Relaxed structures: Al7P3As4

In Al7P3As4, one Al atom in 21 (site 2 of 7) was replaced by Si, Ge or Cd. All runs used one cell of 42 atoms, in which the atoms and the lattice relaxed.

Al7P3As4 (R3m), relaxed in r2SCAN+D3(BJ):
{"group": "R3m", "cell": {"a": 3.936, "c": 67.503}, "sites": [["Al", "3a", 0, 0, 0.0004], ["Al", "3a", 0, 0, 0.144], ["Al", "3a", 0, 0, 0.285], ["Al", "3a", 0, 0, 0.4286], ["Al", "3a", 0, 0, 0.5722], ["Al", "3a", 0, 0, 0.7132], ["Al", "3a", 0, 0, 0.8568], ["As", "3a", 0, 0, 0.3212], ["As", "3a", 0, 0, 0.4648], ["As", "3a", 0, 0, 0.7494], ["As", "3a", 0, 0, 0.893], ["P", "3a", 0, 0, 0.0354], ["P", "3a", 0, 0, 0.179], ["P", "3a", 0, 0, 0.6072]]}

Si substituting for Al (site 2 of 7) in Al7P3As4 (R3m), 1 in 21, relaxed in r2SCAN:
42
Lattice="5.9244 3.4204 0.0243 0.0037 -6.8473 -0.0121 -2.0442 -1.1802 -22.5322" pbc="T T T"
Al -0.063 -4.597 -22.529
Al -2.03 -1.172 -22.524
Al 1.916 -1.183 -22.517
P -0.043 -4.603 -20.164
P 1.92 -1.163 -20.152
P 3.888 2.245 -20.134
Al 1.921 -3.453 -19.398
Al -0.058 -0.034 -19.395
Al 3.898 -0.037 -19.386
As 1.934 -3.447 -16.946
As -0.044 -0.025 -16.944
As 3.91 -0.029 -16.934
Al -0.044 -2.308 -16.097
Al 3.907 -2.311 -16.085
Al 1.931 1.115 -16.091
As -0.04 -2.305 -13.645
As 3.912 -2.309 -13.633
As 1.935 1.117 -13.637
Al -0.038 -4.589 -12.802
Al 1.935 -1.166 -12.79
Al 3.907 2.255 -12.772
P -0.036 -4.587 -10.427
P 1.938 -1.164 -10.414
P 3.91 2.257 -10.394
Al 1.935 -3.445 -9.669
Al -0.038 -0.022 -9.671
Al 3.912 -0.029 -9.656
As 1.939 -3.434 -7.205
As -0.018 -0.01 -7.21
As 3.924 -0.03 -7.193
Al -0.043 -2.288 -6.37
Al 3.925 -2.32 -6.358
Al 1.961 1.132 -6.362
P -0.052 -2.272 -3.984
P 3.934 -2.336 -3.972
P 1.989 1.148 -3.979
Al -0.015 -4.577 -3.258
Si 3.93 2.269 -3.285
Al 1.957 -1.151 -3.245
As 3.961 2.287 -0.881
As 0.012 -4.561 -0.83
As 1.984 -1.136 -0.818

Si substituting for Al (site 2 of 7) in Al7P3As4 (R3m), 1 in 21, relaxed in PBEsol:
42
Lattice="5.9175 3.4165 0.0263 0.0037 -6.8394 -0.0132 -2.0478 -1.1823 -22.5048" pbc="T T T"
Al -0.068 -4.596 -22.502
Al -2.035 -1.175 -22.496
Al 1.907 -1.184 -22.489
P -0.048 -4.601 -20.14
P 1.912 -1.164 -20.127
P 3.876 2.238 -20.108
Al 1.913 -3.451 -19.38
Al -0.065 -0.037 -19.376
Al 3.889 -0.041 -19.367
As 1.927 -3.444 -16.929
As -0.048 -0.028 -16.927
As 3.902 -0.032 -16.916
Al -0.048 -2.308 -16.077
Al 3.899 -2.311 -16.064
Al 1.925 1.112 -16.072
As -0.044 -2.304 -13.626
As 3.904 -2.309 -13.613
As 1.93 1.114 -13.62
Al -0.042 -4.586 -12.783
Al 1.929 -1.166 -12.769
Al 3.898 2.25 -12.749
P -0.038 -4.584 -10.411
P 1.932 -1.164 -10.398
P 3.902 2.253 -10.374
Al 1.929 -3.443 -9.657
Al -0.041 -0.023 -9.661
Al 3.904 -0.031 -9.644
As 1.934 -3.429 -7.195
As -0.017 -0.01 -7.201
As 3.918 -0.034 -7.182
Al -0.047 -2.285 -6.358
Al 3.919 -2.321 -6.345
Al 1.96 1.132 -6.349
P -0.057 -2.268 -3.975
P 3.929 -2.339 -3.962
P 1.991 1.149 -3.969
Al -0.016 -4.572 -3.257
Si 3.925 2.266 -3.283
Al 1.953 -1.151 -3.244
As 3.957 2.285 -0.884
As 0.012 -4.555 -0.831
As 1.982 -1.135 -0.818

Si substituting for Al (site 2 of 7) in Al7P3As4 (R3m), 1 in 21, relaxed in r2SCAN+D3(BJ):
42
Lattice="5.8978 3.4051 0.0249 0.0043 -6.8176 -0.0124 -2.037 -1.1761 -22.4305" pbc="T T T"
Al -2.024 -1.168 -22.423
P -0.044 -4.584 -20.073
P 1.91 -1.159 -20.061
P 3.868 2.233 -20.043
Al 1.911 -3.438 -19.312
Al -0.06 -0.035 -19.308
Al 3.88 -0.038 -19.299
As 1.924 -3.432 -16.87
As -0.045 -0.026 -16.868
As 3.891 -0.03 -16.858
Al -0.045 -2.299 -16.024
Al 3.889 -2.302 -16.012
Al 1.921 1.109 -16.018
As -0.041 -2.296 -13.583
As 3.893 -2.3 -13.571
As 1.925 1.112 -13.576
Al -0.039 -4.57 -12.743
Al 1.925 -1.161 -12.731
Al 3.888 2.245 -12.713
P -0.036 -4.568 -10.378
P 1.928 -1.16 -10.366
P 3.891 2.247 -10.345
Al 1.925 -3.431 -9.624
Al -0.039 -0.022 -9.627
Al 3.893 -0.03 -9.612
As 1.93 -3.419 -7.172
As -0.018 -0.01 -7.176
As 3.906 -0.032 -7.159
Al -0.044 -2.278 -6.341
Al 3.907 -2.311 -6.328
Al 1.952 1.127 -6.332
P -0.053 -2.263 -3.965
P 3.916 -2.327 -3.952
P 1.981 1.144 -3.959
Si 3.912 2.259 -3.271
Al -0.015 -4.557 -3.244
Al 1.948 -1.147 -3.232
As 3.943 2.277 -0.879
As 0.012 -4.541 -0.827
As 1.975 -1.132 -0.815
Al 1.973 -3.402 0.002
Al 3.942 -0.003 0.015

Ge substituting for Al (site 2 of 7) in Al7P3As4 (R3m), 1 in 21, relaxed in r2SCAN:
42
Lattice="5.9417 3.4304 0.0104 -0.0006 -6.8597 -0.0052 -2.0101 -1.1605 -22.6105" pbc="T T T"
Al -0.03 -4.573 -22.574
Al 1.966 -1.169 -22.569
Al -1.982 -1.144 -22.569
P -0.025 -4.587 -20.204
P 1.955 -1.157 -20.199
P 3.94 2.275 -20.188
Al 1.955 -3.445 -19.448
Al -0.023 -0.013 -19.444
Al 3.935 -0.013 -19.443
As 1.962 -3.441 -16.993
As -0.016 -0.009 -16.99
As 3.943 -0.01 -16.987
Al -0.019 -2.298 -16.149
Al 3.941 -2.297 -16.144
Al 1.962 1.133 -16.141
As -0.02 -2.299 -13.695
As 3.94 -2.298 -13.69
As 1.959 1.131 -13.688
Al -0.022 -4.585 -12.848
Al 1.959 -1.156 -12.843
Al 3.939 2.274 -12.841
P -0.02 -4.585 -10.473
P 1.96 -1.155 -10.468
P 3.94 2.275 -10.468
Al 1.96 -3.442 -9.723
Al -0.025 -0.014 -9.725
Al 3.94 -0.011 -9.718
As 1.965 -3.439 -7.261
As -0.023 -0.013 -7.267
As 3.945 -0.008 -7.256
Al -0.015 -2.297 -6.416
Al 3.944 -2.294 -6.41
Al 1.957 1.13 -6.427
P 1.925 1.111 -4.062
P 0.043 -2.316 -4.039
P 3.956 -2.234 -4.034
Al 0.002 -4.58 -3.28
Al 1.975 -1.137 -3.274
Ge 3.952 2.282 -3.281
As 0.015 -4.566 -0.827
As 1.994 -1.133 -0.822
As 3.98 2.298 -0.765

Ge substituting for Al (site 2 of 7) in Al7P3As4 (R3m), 1 in 21, relaxed in PBEsol:
42
Lattice="5.9323 3.425 0.0176 -0.0018 -6.8469 -0.0088 -2.0275 -1.1706 -22.5886" pbc="T T T"
Al -0.049 -4.573 -22.55
Al -1.994 -1.151 -22.544
Al 1.945 -1.178 -22.541
P -0.045 -4.591 -20.186
P 1.932 -1.165 -20.177
P 3.914 2.26 -20.162
Al 1.931 -3.45 -19.433
Al -0.043 -0.025 -19.427
Al 3.908 -0.025 -19.424
As 1.946 -3.441 -16.98
As -0.029 -0.017 -16.976
As 3.924 -0.016 -16.971
Al -0.033 -2.301 -16.133
Al 3.921 -2.3 -16.124
Al 1.946 1.123 -16.122
As -0.032 -2.301 -13.681
As 3.922 -2.3 -13.673
As 1.944 1.123 -13.671
Al -0.035 -4.583 -12.833
Al 1.944 -1.161 -12.824
Al 3.92 2.263 -12.818
P -0.031 -4.582 -10.461
P 1.947 -1.158 -10.452
P 3.924 2.265 -10.446
Al 1.945 -3.441 -9.715
Al -0.034 -0.02 -9.719
Al 3.923 -0.017 -9.706
As 1.952 -3.434 -7.253
As -0.027 -0.016 -7.262
As 3.933 -0.015 -7.244
Al -0.027 -2.294 -6.407
Al 3.931 -2.298 -6.398
Al 1.95 1.126 -6.418
P 1.931 1.115 -4.052
P 0.021 -2.303 -4.029
P 3.946 -2.252 -4.02
Al -0.006 -4.575 -3.278
Al 1.966 -1.14 -3.269
Ge 3.937 2.273 -3.268
As 0.019 -4.555 -0.832
As 1.995 -1.128 -0.823
As 3.979 2.297 -0.767

Ge substituting for Al (site 2 of 7) in Al7P3As4 (R3m), 1 in 21, relaxed in r2SCAN+D3(BJ):
42
Lattice="5.9146 3.4148 0.0134 -0.0011 -6.8276 -0.0067 -2.0096 -1.1603 -22.5125" pbc="T T T"
Al -0.036 -4.555 -22.477
Al 1.951 -1.167 -22.47
Al -1.979 -1.142 -22.471
P -0.032 -4.57 -20.117
P 1.939 -1.155 -20.11
P 3.915 2.26 -20.098
Al 1.939 -3.433 -19.364
Al -0.03 -0.017 -19.359
Al 3.91 -0.018 -19.357
As 1.948 -3.427 -16.92
As -0.022 -0.012 -16.917
As 3.919 -0.012 -16.913
Al -0.025 -2.29 -16.079
Al 3.917 -2.289 -16.072
Al 1.947 1.124 -16.07
As -0.026 -2.291 -13.636
As 3.917 -2.29 -13.629
As 1.945 1.123 -13.628
Al -0.028 -4.567 -12.792
Al 1.944 -1.154 -12.786
Al 3.915 2.26 -12.782
P -0.026 -4.566 -10.427
P 1.946 -1.152 -10.42
P 3.917 2.261 -10.418
Al 1.945 -3.429 -9.68
Al -0.03 -0.017 -9.683
Al 3.916 -0.014 -9.674
As 1.951 -3.424 -7.229
As -0.026 -0.015 -7.236
As 3.923 -0.012 -7.222
Al -0.021 -2.287 -6.387
Al 3.922 -2.288 -6.38
Al 1.946 1.123 -6.399
P 0.034 -2.302 -4.019
P 3.937 -2.232 -4.012
P 1.918 1.108 -4.042
Al -0.001 -4.56 -3.265
Al 1.963 -1.134 -3.259
Ge 3.93 2.269 -3.263
As 0.018 -4.543 -0.826
As 1.988 -1.126 -0.819
As 3.966 2.29 -0.763

Cd substituting for Al (site 2 of 7) in Al7P3As4 (R3m), 1 in 21, relaxed in r2SCAN:
42
Lattice="5.953 3.437 -0.017 -0.0002 -6.8736 0.0085 -1.9359 -1.1177 -22.6384" pbc="T T T"
Al 0.032 -4.556 -22.581
Al 2.024 -1.131 -22.59
Al 4.016 2.318 -22.613
P 0.023 -4.557 -20.193
P 2.017 -1.138 -20.202
P 4.009 2.315 -20.22
Al 2.019 -3.424 -19.47
Al 0.039 0.023 -19.473
Al 3.997 0.024 -19.478
As 2.016 -3.423 -17.005
As 0.031 0.018 -17.007
As 3.996 0.021 -17.014
Al 0.034 -2.274 -16.17
Al 4.001 -2.271 -16.178
Al 2.016 1.164 -16.171
As 0.031 -2.276 -13.713
As 3.998 -2.272 -13.721
As 2.011 1.161 -13.715
Al 0.03 -4.564 -12.861
Al 2.015 -1.129 -12.869
Al 4.002 2.311 -12.89
P 0.029 -4.565 -10.487
P 2.014 -1.129 -10.495
P 4 2.309 -10.519
Al 3.999 0.025 -9.758
Al 2.021 -3.422 -9.749
Al 0.028 0.016 -9.747
As 2.028 -3.432 -7.3
As 0.01 0.006 -7.293
As 3.995 0.035 -7.309
Al 0.052 -2.29 -6.425
Al 3.996 -2.247 -6.433
Al 1.996 1.153 -6.429
P 0.123 -2.353 -4.084
P 3.976 -2.154 -4.092
P 1.87 1.08 -4.085
Al 0.007 -4.573 -3.3
Al 1.996 -1.144 -3.308
Cd 3.981 2.299 -3.337
As -0.011 -4.586 -0.815
As 1.975 -1.154 -0.823
As 3.951 2.281 -0.705

Cd substituting for Al (site 2 of 7) in Al7P3As4 (R3m), 1 in 21, relaxed in PBEsol:
42
Lattice="5.9445 3.4321 -0.0134 -0.0004 -6.8635 0.0067 -1.9431 -1.1219 -22.6028" pbc="T T T"
Al 2.015 -1.131 -22.556
Al 4.002 2.311 -22.573
Al 0.028 -4.553 -22.549
P 0.019 -4.553 -20.164
P 2.01 -1.139 -20.171
P 4 2.309 -20.185
Al 3.987 0.021 -19.452
Al 2.011 -3.422 -19.446
Al 0.035 0.02 -19.448
As 2.008 -3.421 -16.983
As 0.026 0.015 -16.984
As 3.986 0.018 -16.99
Al 3.99 -2.27 -16.152
Al 0.028 -2.273 -16.145
Al 2.008 1.159 -16.144
As 0.024 -2.276 -13.69
As 3.985 -2.272 -13.697
As 2.001 1.155 -13.69
Al 3.989 2.303 -12.862
Al 0.022 -4.561 -12.836
Al 2.005 -1.132 -12.842
P 0.021 -4.563 -10.465
P 2.003 -1.132 -10.472
P 3.986 2.301 -10.496
Al 2.009 -3.422 -9.733
Al 0.019 0.011 -9.731
Al 3.985 0.02 -9.74
As 2.018 -3.431 -7.285
As 0.001 0.001 -7.28
As 3.981 0.032 -7.291
Al 0.044 -2.29 -6.406
Al 3.982 -2.248 -6.413
Al 1.983 1.145 -6.41
P 0.108 -2.344 -4.067
P 3.968 -2.166 -4.073
P 1.879 1.085 -4.068
Al 0.005 -4.569 -3.301
Al 1.989 -1.143 -3.308
Cd 3.971 2.293 -3.336
As -0.007 -4.577 -0.819
As 1.977 -1.149 -0.826
As 3.952 2.282 -0.723

Cd substituting for Al (site 2 of 7) in Al7P3As4 (R3m), 1 in 21, relaxed in r2SCAN+D3(BJ):
42
Lattice="5.9268 3.4219 -0.0176 -0.0001 -6.8435 0.0088 -1.9253 -1.1116 -22.5363" pbc="T T T"
Al 0.033 -4.535 -22.479
Al 2.016 -1.125 -22.488
Al 3.999 2.309 -22.512
P 0.023 -4.537 -20.102
P 2.01 -1.133 -20.111
P 3.993 2.305 -20.13
Al 2.011 -3.408 -19.383
Al 0.04 0.023 -19.386
Al 3.98 0.024 -19.392
As 2.008 -3.407 -16.93
As 0.032 0.018 -16.932
As 3.98 0.021 -16.939
Al 0.035 -2.263 -16.097
Al 3.984 -2.26 -16.106
Al 2.008 1.16 -16.099
As 0.032 -2.265 -13.651
As 3.981 -2.261 -13.66
As 2.004 1.157 -13.654
Al 0.031 -4.543 -12.802
Al 2.008 -1.123 -12.811
Al 3.986 2.301 -12.832
P 3.984 2.3 -10.472
P 0.03 -4.544 -10.438
P 2.007 -1.123 -10.447
Al 2.014 -3.407 -9.706
Al 0.03 0.017 -9.703
Al 3.984 0.026 -9.715
As 2.021 -3.416 -7.267
As 0.011 0.006 -7.26
As 3.979 0.036 -7.276
Al 0.054 -2.279 -6.396
Al 3.98 -2.236 -6.405
Al 1.99 1.149 -6.4
P 0.122 -2.342 -4.064
P 3.96 -2.145 -4.072
P 1.863 1.076 -4.065
Al 0.007 -4.552 -3.282
Al 1.988 -1.139 -3.291
Cd 3.964 2.289 -3.323
As -0.012 -4.566 -0.81
As 1.966 -1.149 -0.819
As 3.932 2.27 -0.705
